Relaxed structures: MgScZr

Films of MgScZr were cut with (001) or (100) faces. Each has the bulk's composition, and bare surfaces. The in-plane lattice was held at the bulk's, and all atoms relaxed.

The (001) surface of MgScZr (P4/nmm), 13.4 Å film, relaxed in r2SCAN:
6
Lattice="3.2355 0 0 0 3.2355 0 0 0 24.1111" pbc="T T F"
Zr 0 1.618 6.594
Sc 1.618 0 8.673
Mg 0 1.618 10.996
Mg 1.618 0 13.115
Sc 0 1.618 15.438
Zr 1.618 0 17.518

The (001) surface of MgScZr (P4/nmm), 13.4 Å film, relaxed in PBEsol:
6
Lattice="3.1853 0 0 0 3.1853 0 0 0 24.1111" pbc="T T F"
Zr 0 1.593 6.594
Sc 1.593 0 8.656
Mg 0 1.593 10.971
Mg 1.593 0 13.14
Sc 0 1.593 15.455
Zr 1.593 0 17.517

The (100) surface of MgScZr (P4/nmm), 8.0 Å film, relaxed in r2SCAN:
15
Lattice="3.2355 0 0 0 13.4119 0 0 0 19.3705" pbc="T T F"
Mg 1.618 7.863 6.412
Sc 1.618 3.006 6.471
Zr 1.618 12.575 6.656
Mg 0 5.55 7.741
Sc 0 10.097 8.049
Zr 0 1.182 8.224
Sc 1.618 3.537 9.685
Mg 1.618 7.607 9.685
Zr 1.618 12.172 9.685
Zr 0 1.182 11.146
Sc 0 10.097 11.322
Mg 0 5.55 11.63
Zr 1.618 12.575 12.714
Sc 1.618 3.006 12.9
Mg 1.618 7.863 12.958

The (100) surface of MgScZr (P4/nmm), 8.0 Å film, relaxed in PBEsol:
15
Lattice="3.1853 0 0 0 13.3518 0 0 0 19.3705" pbc="T T F"
Mg 1.593 7.876 6.44
Sc 1.593 2.945 6.501
Zr 1.593 12.521 6.704
Mg 0 5.488 7.737
Sc 0 10.082 8.082
Zr 0 1.175 8.247
Sc 1.593 3.486 9.685
Mg 1.593 7.6 9.685
Zr 1.593 12.135 9.685
Zr 0 1.175 11.124
Sc 0 10.082 11.289
Mg 0 5.488 11.633
Zr 1.593 12.521 12.666
Sc 1.593 2.945 12.87
Mg 1.593 7.876 12.93
